Relaxed structures: In3GaAl3N7

One point defect at a time was put into In3GaAl3N7: Al vacancy (site 2 of 3); In vacancy (site 3 of 3). The perfect cell has 42 atoms. Its lattice was held, and the atoms relaxed.

In3GaAl3N7 (R3m), relaxed in r2SCAN:
{"group": "R3m", "cell": {"a": 3.284, "c": 57.125}, "sites": [["Al", "3a", 0, 0, 0.1477], ["Al", "3a", 0, 0, 0.8577], ["Al", "3a", 0, 0, 0.9986], ["Ga", "3a", 0, 0, 0.5683], ["In", "3a", 0, 0, 0.2839], ["In", "3a", 0, 0, 0.4329], ["In", "3a", 0, 0, 0.7132], ["N", "3a", 0, 0, 0.0311], ["N", "3a", 0, 0, 0.1807], ["N", "3a", 0, 0, 0.3221], ["N", "3a", 0, 0, 0.4711], ["N", "3a", 0, 0, 0.6018], ["N", "3a", 0, 0, 0.7506], ["N", "3a", 0, 0, 0.8905]]}

In3GaAl3N7 (R3m), relaxed in r2SCAN+D4:
{"group": "R3m", "cell": {"a": 3.274, "c": 56.984}, "sites": [["Al", "3a", 0, 0, 0.1477], ["Al", "3a", 0, 0, 0.8576], ["Al", "3a", 0, 0, 0.9985], ["Ga", "3a", 0, 0, 0.5683], ["In", "3a", 0, 0, 0.2839], ["In", "3a", 0, 0, 0.4329], ["In", "3a", 0, 0, 0.7132], ["N", "3a", 0, 0, 0.031], ["N", "3a", 0, 0, 0.1807], ["N", "3a", 0, 0, 0.3221], ["N", "3a", 0, 0, 0.4711], ["N", "3a", 0, 0, 0.6018], ["N", "3a", 0, 0, 0.7506], ["N", "3a", 0, 0, 0.8905]]}

A neutral Al vacancy (site 2 of 3) in In3GaAl3N7 (R3m), 42-atom cell, spin-polarized, relaxed in r2SCAN:
41
Lattice="4.9256 -2.8438 0 4.9256 2.8438 0 -1.6419 0.9479 19.0418" pbc="T T T"
Al 0 0 0.085
Al 3.283 0 0.085
Al 6.568 0 0.091
N 3.285 -1.895 0.645
N 1.642 0.947 0.645
N 4.925 0.948 0.644
In 3.284 -1.896 2.82
In 1.642 0.947 2.82
In 4.925 0.948 2.818
N 4.926 -0.947 3.7
N 3.284 1.896 3.7
N 6.567 1.895 3.7
Ga 4.926 -0.943 5.612
Ga 3.288 1.894 5.612
Ga 6.563 1.893 5.612
N 0 0.002 6.242
N 3.282 -0.001 6.242
N 6.569 -0.001 6.242
Al 0 0.036 8.127
Al 3.253 -0.018 8.127
Al 6.598 -0.018 8.127
N 4.926 0.948 8.482
N 3.284 -1.896 8.694
N 1.642 0.948 8.694
Al 3.284 -1.896 10.581
Al 1.642 0.948 10.581
N 4.926 -1.41 11.292
N 2.042 -0.717 11.292
N 2.884 2.127 11.291
In 4.925 -0.954 13.348
In 1.647 -0.945 13.348
In 3.278 1.899 13.348
N 3.297 0.008 14.264
N 6.554 0.008 14.263
N 4.926 2.828 14.264
In 3.288 0.003 16.383
In 6.563 0.002 16.383
In 4.926 2.839 16.383
N 3.284 -1.896 17.272
N 1.642 0.948 17.272
N 4.926 0.948 17.284

A neutral Al vacancy (site 2 of 3) in In3GaAl3N7 (R3m), 42-atom cell, spin-polarized, relaxed in PBEsol:
41
Lattice="4.9251 -2.8435 0 4.9251 2.8435 0 -1.6417 0.9478 19.0118" pbc="T T T"
Al 0 0 0.089
Al 3.283 0 0.089
Al 6.567 0 0.095
N 3.284 -1.895 0.645
N 1.642 0.947 0.645
N 4.924 0.948 0.644
In 3.284 -1.895 2.815
In 1.642 0.947 2.815
In 4.925 0.948 2.813
N 4.925 -0.947 3.693
N 3.283 1.896 3.693
N 6.567 1.895 3.693
Ga 4.925 -0.941 5.616
Ga 3.289 1.893 5.616
Ga 6.561 1.893 5.616
N 0 0.003 6.225
N 3.281 -0.001 6.225
N 6.569 -0.001 6.225
Al 0 0.016 8.13
Al 3.269 -0.008 8.13
Al 6.58 -0.008 8.13
N 4.925 0.948 8.471
N 3.283 -1.895 8.676
N 1.641 0.948 8.676
Al 3.283 -1.896 10.567
Al 1.642 0.948 10.567
N 4.925 -1.396 11.276
N 2.03 -0.724 11.276
N 2.896 2.119 11.276
In 4.926 -0.955 13.313
In 1.648 -0.945 13.313
In 3.279 1.899 13.313
N 3.299 0.009 14.24
N 6.552 0.008 14.24
N 4.926 2.825 14.24
In 3.288 0.002 16.352
In 6.563 0.002 16.352
In 4.925 2.838 16.352
N 3.284 -1.896 17.24
N 1.642 0.948 17.24
N 4.925 0.948 17.251

A neutral Al vacancy (site 2 of 3) in In3GaAl3N7 (R3m), 42-atom cell, spin-polarized, relaxed in r2SCAN+D4:
41
Lattice="4.9111 -2.8354 0 4.9111 2.8354 0 -1.637 0.9451 18.9946" pbc="T T T"
Al 0 0 0.086
Al 3.274 0 0.086
Al 6.548 0 0.092
N 3.275 -1.89 0.644
N 1.637 0.944 0.644
N 4.91 0.946 0.644
In 3.275 -1.89 2.813
In 1.637 0.945 2.813
In 4.911 0.945 2.812
N 1.637 -0.946 3.693
N 4.912 -0.945 3.693
N 3.274 1.89 3.693
Ga 4.911 -0.941 5.601
Ga 3.278 1.888 5.601
Ga 6.544 1.888 5.601
N 0 0.001 6.228
N 3.273 -0.001 6.228
N 6.549 -0.001 6.228
Al 0 0.035 8.109
Al 3.244 -0.017 8.109
Al 6.578 -0.017 8.109
N 4.911 0.945 8.467
N 3.274 -1.89 8.67
N 1.637 0.945 8.67
Al 3.274 -1.89 10.552
Al 1.637 0.945 10.552
N 4.911 -1.396 11.259
N 2.027 -0.72 11.259
N 2.883 2.116 11.259
In 4.911 -0.95 13.311
In 1.641 -0.943 13.311
In 3.27 1.893 13.311
N 3.287 0.007 14.228
N 6.536 0.007 14.228
N 4.911 2.821 14.228
In 3.278 0.002 16.341
In 6.544 0.002 16.341
In 4.911 2.831 16.341
N 3.274 -1.89 17.231
N 1.637 0.945 17.231
N 4.911 0.945 17.241

A neutral In vacancy (site 3 of 3) in In3GaAl3N7 (R3m), 42-atom cell, spin-polarized, relaxed in r2SCAN:
41
Lattice="4.9256 -2.8438 0 4.9256 2.8438 0 -1.6419 0.9479 19.0418" pbc="T T T"
Al 4.926 -2.82 0.092
Al 3.263 -0.012 0.092
Al 6.588 -0.012 0.092
N 4.926 0.948 0.459
N 3.284 -1.896 0.639
N 1.642 0.948 0.639
In 3.284 -1.896 2.806
In 1.642 0.948 2.806
N 4.925 -0.94 3.718
N 3.291 1.892 3.718
N 6.561 1.892 3.718
Ga 4.926 -0.918 5.624
Ga 3.309 1.881 5.623
Ga 6.542 1.881 5.624
N 0 0.008 6.267
N 3.277 -0.004 6.267
N 6.575 -0.004 6.267
Al 0 0.005 8.14
Al 3.28 -0.002 8.14
Al 6.571 -0.002 8.14
N 3.284 -1.896 8.732
N 1.642 0.948 8.732
N 4.926 0.948 8.726
Al 3.284 -1.896 10.614
Al 1.642 0.948 10.614
Al 4.926 0.948 10.611
N 1.641 -0.948 11.178
N 4.926 -0.947 11.178
N 3.284 1.896 11.177
In 1.642 -0.948 13.36
In 4.926 -0.948 13.36
In 3.284 1.896 13.358
N 0 0 14.251
N 3.284 0 14.251
N 6.568 0 14.251
In 3.284 0.004 16.384
In 6.571 -0.002 16.384
In 4.922 2.842 16.384
N 3.284 -1.893 17.268
N 1.639 0.946 17.268
N 4.928 0.946 17.268

A neutral In vacancy (site 3 of 3) in In3GaAl3N7 (R3m), 42-atom cell, spin-polarized, relaxed in PBEsol:
41
Lattice="4.9251 -2.8435 0 4.9251 2.8435 0 -1.6417 0.9478 19.0118" pbc="T T T"
Al 0 0.01 0.1
Al 3.274 -0.005 0.1
Al 6.576 -0.005 0.1
N 4.925 0.948 0.459
N 3.283 -1.896 0.637
N 1.642 0.948 0.637
In 3.283 -1.895 2.795
In 1.641 0.948 2.795
N 4.925 -0.946 3.706
N 3.284 1.895 3.706
N 6.565 1.895 3.706
Ga 4.925 -0.922 5.609
Ga 3.306 1.882 5.608
Ga 6.545 1.883 5.609
N 0 0.006 6.251
N 3.278 -0.003 6.251
N 6.572 -0.003 6.251
Al 0 0.004 8.131
Al 3.28 -0.002 8.131
Al 6.571 -0.002 8.131
N 3.283 -1.896 8.717
N 1.642 0.948 8.717
N 4.925 0.948 8.711
Al 3.283 -1.895 10.607
Al 1.641 0.948 10.607
Al 4.925 0.948 10.604
N 1.641 -0.948 11.166
N 4.925 -0.947 11.166
N 3.284 1.895 11.165
In 1.642 -0.948 13.342
In 4.925 -0.948 13.342
In 3.284 1.895 13.34
N 0 0 14.228
N 3.283 0 14.228
N 6.568 0 14.228
In 3.283 0.006 16.358
In 6.572 -0.003 16.358
In 4.92 2.841 16.358
N 3.283 -1.891 17.234
N 1.638 0.946 17.234
N 4.929 0.946 17.234

A neutral In vacancy (site 3 of 3) in In3GaAl3N7 (R3m), 42-atom cell, spin-polarized, relaxed in r2SCAN+D4:
41
Lattice="4.9111 -2.8354 0 4.9111 2.8354 0 -1.637 0.9451 18.9946" pbc="T T T"
Al 4.911 -2.81 0.096
Al 3.252 -0.013 0.096
Al 6.57 -0.013 0.096
N 4.911 0.945 0.465
N 3.274 -1.89 0.64
N 1.637 0.945 0.64
In 3.274 -1.891 2.802
In 1.637 0.945 2.802
N 4.911 -0.925 3.705
N 3.293 1.88 3.704
N 6.53 1.88 3.705
Ga 4.911 -0.915 5.607
Ga 3.301 1.875 5.607
Ga 6.522 1.875 5.607
N 0 0.01 6.249
N 3.266 -0.005 6.249
N 6.556 -0.005 6.249
Al 0 0.005 8.118
Al 3.27 -0.002 8.118
Al 6.552 -0.002 8.118
N 3.274 -1.89 8.708
N 1.637 0.945 8.708
N 4.911 0.945 8.701
Al 3.274 -1.89 10.587
Al 1.637 0.945 10.587
Al 4.911 0.945 10.583
N 1.636 -0.945 11.149
N 4.911 -0.945 11.149
N 3.274 1.89 11.148
In 1.637 -0.945 13.325
In 4.911 -0.945 13.325
In 3.274 1.89 13.323
N 0 0 14.217
N 3.274 0 14.217
N 6.549 0 14.217
In 3.274 0.003 16.344
In 6.551 -0.002 16.344
In 4.908 2.834 16.344
N 3.274 -1.888 17.229
N 1.635 0.944 17.229
N 4.913 0.944 17.229
